Hexagonal Ba2EuCd3O6 from first principles

The starting structure is that of BaHgO2 (P6322), with the Ba on one of its sites replaced by Eu, and Hg replaced by Cd.

VASP relaxed the atoms and the lattice in PBE+U, with PBE PAW potentials (O, Cd, Ba_sv_GW, Eu), a 520 eV cutoff, Gaussian smearing of 0.05 eV, U = 6 eV on Eu f and 4×4×2 k-points along the computed cell's own vectors. The spins are collinear and spin–orbit coupling is left out, so no moment has an orbital part. An atom's moment is the part within a sphere round it, so the atoms' moments needn't add up to the cell's. In a test, a search of spin orders like the one below ended with antiparallel spins for three in four known antiferromagnets, and with parallel ones for seven in eight ferromagnets.

Computing times, on virtual CPUs of a shared Intel Xeon server
Method | k-points | Work | Runs | Total CPU time
PBE+U (VASP) | 4×4×2 | 1 cell of 24 atoms, relaxed | 5 | 18 h
A total includes any relaxation, mostly from another method's geometry, and further runs for band edges, spin states, other properties or references, whose cells and meshes can differ.

The PBE+U formation energy is against the pure elements, each relaxed by the same method. It includes the fitted corrections of Wang et al. (2021) that the Materials Project uses: −0.687 eV for each O. In a test on known compounds, such values lay typically 0.05 eV per atom from measured enthalpies, and over 0.18 in one case of ten. It doesn't show whether the crystal is stable against other compounds.

Net spin moment of the 24-atom cell: PBE+U gives 13.93 μB
Formation energy: PBE+U gives −2.066 eV/atom
Volume: PBE+U gives 20.70 Å³ per atom

In PBE+U the state given has parallel spins, and no gap or one of under 0.1 eV. Its spins started with sizes of 7 μB on Eu. The crystal was first relaxed from a start with parallel spins, and one other pattern of signs was then tried at that geometry. The first state is the one given. The other had antiparallel spins that cancel, and lay within 1 meV per atom of Eu of it, above or below. So small a difference leaves the true order open. The relaxation kept the symmetry of the atoms and their starting spins. Any distortions of under 0.02 Å were then averaged out.

The crystal is hexagonal, P6322 (No. 182), with a = 6.707 Å, c = 12.751 Å. These and the sites are of the conventional cell, and the computed one has 24 atoms.

Element | Site | Position | Spin moment in PBE+U (μB)
O | 12i | 0.0301, 0.3303, 0.1091 | −0.01
Cd | 6h | 0.1692, 0.3384, 1/4 | 0.00
Ba | 4f | 2/3, 1/3, 0.0294 | 0.00
Eu | 2a | 0, 0, 0 | 6.67